Computed properties of ZrW2MoSi8 (Pmmm)

ZrW2MoSi8 was derived from TaW2MoSi8 (Pmmm; itself made from WMoSi4 by substitution) by replacing Ta by Zr.

How was it computed?
The geometry is from r2SCAN (our DFT code, 500 eV cutoff) under symmetry constraints. Values from the hybrid HSE06 (our DFT code) follow a separate relaxation.

Computing times, on virtual CPUs of a shared AMD EPYC server
Method | k-points | One run
r2SCAN (our DFT code) | 9×5×4 | 48 s on 1 CPU
rMS-RPBEl (VASP) | 9×5×4 | not given
r2SCAN+D3(BJ) (our DFT code) | 9×5×4 | 2.5 min on 1 CPU
HSE06 (our DFT code) | 9×5×4 | 58 s on 4 CPUs
One run is the wall time to compute the 12-atom cell from scratch, at fixed geometry with those k-points, plus any analysis of its bands, orbitals and charges, which differs between methods.

The resistivity is only the part that phonons cause in a perfect, ordered crystal, by the Boltzmann equation with harmonic phonons and no thermal expansion. In tests, half of 74 compounds measured 1.1 to 2 times r2SCAN's value, or 1.2 to 2.1 times PBEsol's, in part from their defects. A quarter measured more, carbides often several times as much, and a few about a third less than was computed. Spin-orbit coupling is left out, and can matter with W: in tests with Ta, W, Re, Ir and Pt, leaving it out put the resistivity 4 to 36% low. The mean over directions is the inverse of the mean conductivity, and is near a polycrystal's value. HSE06 tends to make a metal's bands too wide and its moments too large, so a GGA is often nearer to measurement.

Where are the atoms?
The crystal is orthorhombic (Pmmm). Its primitive cell in POSCAR format:
ZrW2MoSi8
1.0
3.2315 0 0
0 6.5224 0
0 0 8.035
Si Mo Zr W
8 1 1 2
Direct
0.5 0.2371 0.1724
0 0 0.6629
0 0 0.3371
0.5 0.2371 0.8276
0.5 0.7629 0.1724
0 0.5 0.659
0 0.5 0.341
0.5 0.7629 0.8276
0 0 0
0 0.5 0
0.5 0.2463 0.5
0.5 0.7537 0.5

What is known of its stability?
At 0 K, r2SCAN finds no imaginary vibration in a supercell of 192 atoms.

What does the calculation predict?
Formation energy (eV/atom): r2SCAN gives −0.328, HSE06 gives −0.386
Volume per atom (Å³): r2SCAN gives 14.11, HSE06 gives 14.02
Resistivity from phonons at 300 K (mean over directions), in μΩ cm: r2SCAN gives 17.9

It has no band gap in r2SCAN. It has none in HSE06 either.